Relaxed structures: Cu2ZnSnSe4

In Cu2ZnSnSe4, one Cu atom in 8 was replaced by Mg, Co or Cd. All runs used one cell of 32 atoms, in which the atoms and the lattice relaxed.

Cu2ZnSnSe4 (I-42m), relaxed in BEEF-vdW (VASP):
{"group": "I-42m", "cell": {"a": 5.817, "c": 11.633}, "sites": [["Cu", "4d", 0, 0.5, 0.25], ["Se", "8i", 0.2417, 0.2417, 0.866], ["Sn", "2b", 0, 0, 0.5], ["Zn", "2a", 0, 0, 0]]}

Mg substituting for Cu in Cu2ZnSnSe4 (I-42m), 1 in 8, relaxed in r2SCAN (our DFT code):
{"group": "I-4", "cell": {"a": 8.124, "c": 22.938}, "sites": [["Cu", "2b", 0, 0, 0.5], ["Cu", "2c", 0, 0.5, 0.25], ["Cu", "2d", 0, 0.5, 0.75], ["Cu", "4e", 0, 0, 0.2493], ["Cu", "4f", 0, 0.5, 0.0032], ["Mg", "2a", 0, 0, 0], ["Se", "8g", 0.0108, 0.7507, 0.6937], ["Se", "8g", 0.011, 0.2626, 0.9383], ["Se", "8g", 0.012, 0.7496, 0.1929], ["Se", "8g", 0.0137, 0.2483, 0.4422], ["Sn", "8g", 0.243, 0.7505, 0.373], ["Zn", "8g", 0.2451, 0.2487, 0.3728]]}

Mg substituting for Cu in Cu2ZnSnSe4 (I-42m), 1 in 8, relaxed in PBEsol (our DFT code):
{"group": "I-4", "cell": {"a": 8.088, "c": 22.697}, "sites": [["Cu", "2b", 0, 0, 0.5], ["Cu", "2c", 0, 0.5, 0.25], ["Cu", "2d", 0, 0.5, 0.75], ["Cu", "4e", 0, 0, 0.2491], ["Cu", "4f", 0, 0.5, 0.0034], ["Mg", "2a", 0, 0, 0], ["Se", "8g", 0.0119, 0.265, 0.9386], ["Se", "8g", 0.0124, 0.751, 0.6949], ["Se", "8g", 0.0138, 0.7494, 0.1938], ["Se", "8g", 0.0149, 0.2481, 0.4431], ["Sn", "8g", 0.2426, 0.7506, 0.3727], ["Zn", "8g", 0.245, 0.2484, 0.3728]]}

Mg substituting for Cu in Cu2ZnSnSe4 (I-42m), 1 in 8, relaxed in BEEF-vdW (VASP):
{"group": "I-4", "cell": {"a": 8.29, "c": 23.39}, "sites": [["Cu", "2b", 0, 0, 0.5], ["Cu", "2c", 0, 0.5, 0.25], ["Cu", "2d", 0, 0.5, 0.75], ["Cu", "4e", 0, 0, 0.2496], ["Cu", "4f", 0, 0.5, 0.0038], ["Mg", "2a", 0, 0, 0], ["Se", "8g", 0.0102, 0.7504, 0.6933], ["Se", "8g", 0.0106, 0.2612, 0.9389], ["Se", "8g", 0.0117, 0.7498, 0.1929], ["Se", "8g", 0.0129, 0.248, 0.442], ["Sn", "8g", 0.2439, 0.7501, 0.3732], ["Zn", "8g", 0.2456, 0.2489, 0.373]]}

Mg substituting for Cu in Cu2ZnSnSe4 (I-42m), 1 in 8, relaxed in r2SCAN+rVV10 (our DFT code):
{"group": "I-4", "cell": {"a": 8.087, "c": 22.815}, "sites": [["Cu", "2b", 0, 0, 0.5], ["Cu", "2c", 0, 0.5, 0.25], ["Cu", "2d", 0, 0.5, 0.75], ["Cu", "4e", 0, 0, 0.2493], ["Cu", "4f", 0, 0.5, 0.0032], ["Mg", "2a", 0, 0, 0], ["Se", "8g", 0.0112, 0.7508, 0.6939], ["Se", "8g", 0.0112, 0.2629, 0.9383], ["Se", "8g", 0.0124, 0.7495, 0.1931], ["Se", "8g", 0.0143, 0.2482, 0.4423], ["Sn", "8g", 0.2427, 0.7506, 0.373], ["Zn", "8g", 0.2452, 0.2486, 0.3727]]}

Co substituting for Cu in Cu2ZnSnSe4 (I-42m), 1 in 8, spin-polarized, relaxed in r2SCAN (our DFT code):
{"group": "I-4", "cell": {"a": 8.085, "c": 22.789}, "sites": [["Co", "2a", 0, 0, 0], ["Cu", "2b", 0, 0, 0.5], ["Cu", "2c", 0, 0.5, 0.25], ["Cu", "2d", 0, 0.5, 0.75], ["Cu", "4e", 0, 0, 0.2509], ["Cu", "4f", 0, 0.5, 0.0011], ["Se", "8g", 0.0106, 0.2499, 0.9426], ["Se", "8g", 0.0107, 0.2493, 0.4424], ["Se", "8g", 0.0119, 0.7507, 0.193], ["Se", "8g", 0.0123, 0.7489, 0.6921], ["Sn", "8g", 0.2472, 0.7493, 0.3739], ["Zn", "8g", 0.2474, 0.2515, 0.3747]]}

Co substituting for Cu in Cu2ZnSnSe4 (I-42m), 1 in 8, spin-polarized, relaxed in PBEsol (our DFT code):
{"group": "I-4", "cell": {"a": 8.026, "c": 22.53}, "sites": [["Co", "2a", 0, 0, 0], ["Cu", "2b", 0, 0, 0.5], ["Cu", "2c", 0, 0.5, 0.25], ["Cu", "2d", 0, 0.5, 0.75], ["Cu", "4e", 0, 0, 0.2509], ["Cu", "4f", 0, 0.5, 0.0001], ["Se", "8g", 0.0107, 0.2498, 0.4434], ["Se", "8g", 0.0114, 0.7507, 0.1936], ["Se", "8g", 0.013, 0.246, 0.9448], ["Se", "8g", 0.0139, 0.7489, 0.6928], ["Sn", "8g", 0.2497, 0.2502, 0.6253], ["Zn", "8g", 0.2475, 0.7478, 0.1249]]}

Co substituting for Cu in Cu2ZnSnSe4 (I-42m), 1 in 8, spin-polarized, relaxed in BEEF-vdW (VASP):
{"group": "I-4", "cell": {"a": 8.25, "c": 23.231}, "sites": [["Co", "2a", 0, 0, 0], ["Cu", "2b", 0, 0, 0.5], ["Cu", "2c", 0, 0.5, 0.25], ["Cu", "2d", 0, 0.5, 0.75], ["Cu", "4e", 0, 0, 0.2515], ["Cu", "4f", 0, 0.5, 0.0011], ["Se", "8g", 0.0095, 0.2494, 0.4423], ["Se", "8g", 0.0101, 0.7509, 0.1929], ["Se", "8g", 0.0113, 0.2471, 0.9433], ["Se", "8g", 0.0121, 0.7485, 0.6916], ["Sn", "8g", 0.2491, 0.7496, 0.3744], ["Zn", "8g", 0.2466, 0.2532, 0.3748]]}

Co substituting for Cu in Cu2ZnSnSe4 (I-42m), 1 in 8, spin-polarized, relaxed in r2SCAN+rVV10 (our DFT code):
{"group": "I-4", "cell": {"a": 8.047, "c": 22.669}, "sites": [["Co", "2a", 0, 0, 0], ["Cu", "2b", 0, 0, 0.5], ["Cu", "2c", 0, 0.5, 0.25], ["Cu", "2d", 0, 0.5, 0.75], ["Cu", "4e", 0, 0, 0.251], ["Cu", "4f", 0, 0.5, 0.001], ["Se", "8g", 0.0108, 0.2499, 0.9427], ["Se", "8g", 0.0108, 0.2494, 0.4426], ["Se", "8g", 0.0123, 0.7507, 0.1931], ["Se", "8g", 0.0128, 0.7489, 0.6922], ["Sn", "8g", 0.2473, 0.7493, 0.3739], ["Zn", "8g", 0.2475, 0.2516, 0.3748]]}

Cd substituting for Cu in Cu2ZnSnSe4 (I-42m), 1 in 8, relaxed in r2SCAN (our DFT code):
{"group": "I-4", "cell": {"a": 8.142, "c": 22.965}, "sites": [["Cd", "2a", 0, 0, 0], ["Cu", "2b", 0, 0, 0.5], ["Cu", "2c", 0, 0.5, 0.25], ["Cu", "2d", 0, 0.5, 0.75], ["Cu", "4e", 0, 0, 0.2486], ["Cu", "4f", 0, 0.5, 0.0039], ["Se", "8g", 0.0103, 0.7517, 0.6944], ["Se", "8g", 0.0115, 0.7491, 0.1928], ["Se", "8g", 0.0121, 0.269, 0.9367], ["Se", "8g", 0.0136, 0.248, 0.442], ["Sn", "8g", 0.2428, 0.7513, 0.3728], ["Zn", "8g", 0.2433, 0.2481, 0.3721]]}

Cd substituting for Cu in Cu2ZnSnSe4 (I-42m), 1 in 8, relaxed in PBEsol (our DFT code):
{"group": "I-4", "cell": {"a": 8.104, "c": 22.7}, "sites": [["Cd", "2a", 0, 0, 0], ["Cu", "2b", 0, 0, 0.5], ["Cu", "2c", 0, 0.5, 0.25], ["Cu", "2d", 0, 0.5, 0.75], ["Cu", "4e", 0, 0, 0.2485], ["Cu", "4f", 0, 0.5, 0.004], ["Se", "8g", 0.0119, 0.7517, 0.6954], ["Se", "8g", 0.0131, 0.27, 0.9374], ["Se", "8g", 0.0134, 0.749, 0.1938], ["Se", "8g", 0.0145, 0.2479, 0.443], ["Sn", "8g", 0.2427, 0.7511, 0.3726], ["Zn", "8g", 0.2434, 0.2479, 0.3722]]}

Cd substituting for Cu in Cu2ZnSnSe4 (I-42m), 1 in 8, relaxed in BEEF-vdW (VASP):
{"group": "I-4", "cell": {"a": 8.312, "c": 23.434}, "sites": [["Cd", "2a", 0, 0, 0], ["Cu", "2b", 0, 0, 0.5], ["Cu", "2c", 0, 0.5, 0.25], ["Cu", "2d", 0, 0.5, 0.75], ["Cu", "4e", 0, 0, 0.2485], ["Cu", "4f", 0, 0.5, 0.0049], ["Se", "8g", 0.0099, 0.7516, 0.6942], ["Se", "8g", 0.0113, 0.7491, 0.1927], ["Se", "8g", 0.0117, 0.2693, 0.9369], ["Se", "8g", 0.0122, 0.2475, 0.4417], ["Sn", "8g", 0.2439, 0.7512, 0.3727], ["Zn", "8g", 0.2433, 0.2481, 0.3723]]}

Cd substituting for Cu in Cu2ZnSnSe4 (I-42m), 1 in 8, relaxed in r2SCAN+rVV10 (our DFT code):
{"group": "I-4", "cell": {"a": 8.104, "c": 22.835}, "sites": [["Cd", "2a", 0, 0, 0], ["Cu", "2b", 0, 0, 0.5], ["Cu", "2c", 0, 0.5, 0.25], ["Cu", "2d", 0, 0.5, 0.75], ["Cu", "4e", 0, 0, 0.2485], ["Cu", "4f", 0, 0.5, 0.004], ["Se", "8g", 0.0105, 0.7517, 0.6945], ["Se", "8g", 0.0117, 0.7491, 0.1929], ["Se", "8g", 0.0125, 0.2694, 0.9368], ["Se", "8g", 0.0143, 0.2479, 0.4422], ["Sn", "8g", 0.2426, 0.7514, 0.3729], ["Zn", "8g", 0.2434, 0.248, 0.372]]}
